Relaxed structures: Ga2O3

One point defect at a time was put into Ga2O3: O vacancy; Ga vacancy; Li interstitial. The perfect cell has 40 atoms. Its lattice was held, and the atoms relaxed.

A neutral Li interstitial in Ga2O3 (R-3c), 40-atom cell, relaxed in PBEsol:
{"group": "R-3", "cell": {"a": 10.001, "c": 13.449}, "sites": [["Ga", "6c", 0, 0, 0.1334], ["Ga", "6c", 0, 0, 0.3348], ["Ga", "18f", 0.0006, 0.4991, 0.1444], ["Ga", "18f", 0.001, 0.5016, 0.3557], ["Li", "3b", 0, 0, 0.5], ["O", "18f", 0.0029, 0.3496, 0.2505], ["O", "18f", 0.0041, 0.155, 0.7561], ["O", "18f", 0.0129, 0.8396, 0.5841], ["O", "18f", 0.017, 0.1856, 0.0813]]}
